Crystal record: Mg4Cr3B5 (C2/m)

The starting structure is that of Ca4Ni3C5 (C2/m), with Ni replaced by Cr, Ca replaced by Mg, and C replaced by B.

Method
VASP relaxed the atoms and the lattice in PBE, with PBE PAW potentials (B, Mg, Cr_pv), a 520 eV cutoff, Gaussian smearing of 0.1 eV and 7×7×2 k-points along the computed cell's own vectors. The spins are collinear and spin–orbit coupling is left out, so no moment has an orbital part. An atom's moment is the part within a sphere round it, so the atoms' moments needn't add up to the cell's. In a test, such moments on V to Ni lay typically 0.2 to 0.4 μB from measured ordered moments. In a test, a search of spin orders like the one below ended with antiparallel spins for three in four known antiferromagnets, and with parallel ones for seven in eight ferromagnets.

Computing times, on virtual CPUs of a shared server
Method | k-points | Work | Runs | Total CPU time
PBE (VASP) | 7×7×2 | 1 cell of 24 atoms, relaxed | 38 | 13 h
A total includes any relaxation, mostly from another method's geometry, and further runs for band edges, spin states, other properties or references, whose cells and meshes can differ.

A machine-learned potential finds that the relaxed structure, once disturbed, distorts and gains about 144 meV per atom or more. The atoms moved far, or the cell changed much in shape, as it relaxed. So its bonds may not be those of the starting structure. The PBE formation energy is against the pure elements, each relaxed by the same method, and has no fitted corrections. In a test on known compounds, such values lay typically 0.05 eV per atom from measured enthalpies, and over 0.18 in one case of ten.

Results
Net spin moment of the 24-atom cell: PBE gives 0.00 μB
Formation energy: PBE gives 0.291 eV/atom
Volume: PBE gives 14.16 Å³ per atom

In PBE the state given has antiparallel spins that cancel, and no gap or one of under 0.1 eV. Its spins started with sizes of 3 μB on Cr. The cell was doubled to hold this order. The crystal was first relaxed from a start with parallel spins, and two other patterns of signs were then tried at that geometry. The lower lay 128 meV per atom of Cr below the first state, so it was relaxed in its turn and is the one given. The first had parallel spins, with a net moment of 10.39 μB for this cell. An order that wasn't tried may lie lower. The relaxation kept the symmetry of the atoms and their starting spins. Any distortions of under 0.02 Å were then averaged out.

As the formation energy is positive, the crystal is unstable against its elements in this method.

Structure
The crystal is monoclinic (C2/m). Its 24-atom cell in POSCAR format:
Mg4Cr3B5
1.0
0 -4.1478 0
-5.011 2.0739 0.3525
-2.2479 0 -16.198
B Mg Cr
10 8 6
Direct
0.8362 0.6724 0.7284
0.5 0 0
0.7987 0.5974 0.8289
0.7013 0.4026 0.6711
0.6638 0.3276 0.7716
0.3362 0.6724 0.2284
0 0 0.5
0.2987 0.5974 0.3289
0.2013 0.4026 0.1711
0.1638 0.3276 0.2716
0.4636 0.9272 0.6858
0.1828 0.3657 0.5824
0.3172 0.6343 0.9176
0.0364 0.0728 0.8142
0.9636 0.9272 0.1858
0.6828 0.3657 0.0824
0.8172 0.6343 0.4176
0.5364 0.0728 0.3142
0.6301 0.2603 0.9017
0 0 0
0.8699 0.7397 0.5983
0.1301 0.2603 0.4017
0.5 0 0.5
0.3699 0.7397 0.0983

Spin moments in μB, in the same order of atoms:
PBE: 0.06 0.02 −0.05 0.05 −0.06 −0.06 −0.02 0.05 −0.05 0.06 0.00 0.00 0.00 0.00 0.00 0.00 0.00 0.00 2.12 −2.67 −2.12 −2.12 2.67 2.12